Orthorhombic LuRhPt from first principles

This crystal was built from LaRhPt (Imma) by replacing La by Lu.

Method
The DFT code relaxed the cell in r2SCAN, with the DFT code's soft PAW datasets, plane waves to 500 eV, Gaussian smearing of 0.1 eV. A copy was also relaxed with PBEsol.

Computing times, on virtual CPUs of a shared AMD EPYC server
Method | k-points | One run
r2SCAN | 10×10×10 | 2.1 min on 1 CPU
PBEsol | 10×10×10 | 88 s on 1 CPU
r2SCAN+SOC | 10×10×10 | 2.4 min on 6 CPUs
HSE06 | 8×8×8 | 1.9 min on 8 CPUs
HSE12s | 8×8×8 | 1.8 min on 8 CPUs
PBEsol+DMFT (w2dynamics) | 8×8×8 | not given
One run is the wall time to compute the 6-atom cell from scratch, at fixed geometry with those k-points, plus any analysis of its bands, orbitals and charges, which differs between methods. DMFT's k-points and times are for primitive cells, which can have fewer atoms, and one run covers its bands and all the iterations of its loop.

The plasma energy is the unscreened one, from the bands' slopes on the Fermi surface, which was sampled on a fine grid of its own, and not on the k-mesh. It is not the plasmon's energy, which is shifted by transitions between bands. Among metals that have been measured, Drude fits to optical data mostly come within 10% of such values for simple and noble metals. They are up to about 40% lower for transition metals and their compounds, and lower still for strongly correlated ones. The mean over directions is a root mean square. Spin-orbit coupling can matter with Pt: in tests on metals with 5d elements, it lowered the plasma energy by 5% typically and 17% at most. The product ρλ of resistivity and mean free path follows from the Fermi surface alone, which was sampled on a fine grid of its own, and not on the k-mesh. It assumes one mean free path λ for all electrons, and gives neither ρ nor λ by itself. The smaller it is, the less resistivity a thin film's or wire's surfaces add. As a guide to real films it is rough: among metals that have been measured, fits to resistivity against thickness match it for some, and are larger for most, at times tenfold. The mean over directions is a harmonic one. Spin-orbit coupling can matter with Pt: in tests on W and Pt, it raised ρλ by 10 to 25%.

Properties
Formation energy (eV/atom): r2SCAN gives −0.982, PBEsol gives −0.902
Volume per atom (Å³): r2SCAN gives 17.53, PBEsol gives 17.22
Drude plasma energy (mean over directions), in eV: r2SCAN gives 4.46, PBEsol gives 4.32
Resistivity times mean free path, ρλ (mean over directions), in 10⁻¹⁶ Ω m²: r2SCAN gives 10.9, PBEsol gives 11.0

It has no band gap in r2SCAN, and the states at the Fermi level are mainly Rh d and Pt d. It has none in HSE06 or HSE12s either. Dynamical mean-field theory (PBEsol+DMFT in w2dynamics; U = 4.5 eV and J = 0.67 eV on Rh d; no 4f states) describes the paramagnet at 600 K. Such results depend on U and J. The paramagnet is a Fermi liquid. It has a mass enhancement of 1.1 and no large unscreened d moment.

Stability
At 0 K, PBEsol finds an imaginary vibration in a supercell of 48 atoms, which may only come from too few k-points.

Structure
The crystal is orthorhombic (Imma). Its primitive cell in POSCAR format:
LuRhPt
1.0
-2.6568 2.6368 3.7532
2.6568 -2.6368 3.7532
2.6568 2.6368 -3.7532
Rh Lu Pt
2 2 2
Direct
0.5 0 0.5
0 0 0
0.3762 0.6262 0.75
0.6238 0.3738 0.25
0 0.5 0
0 0 0.5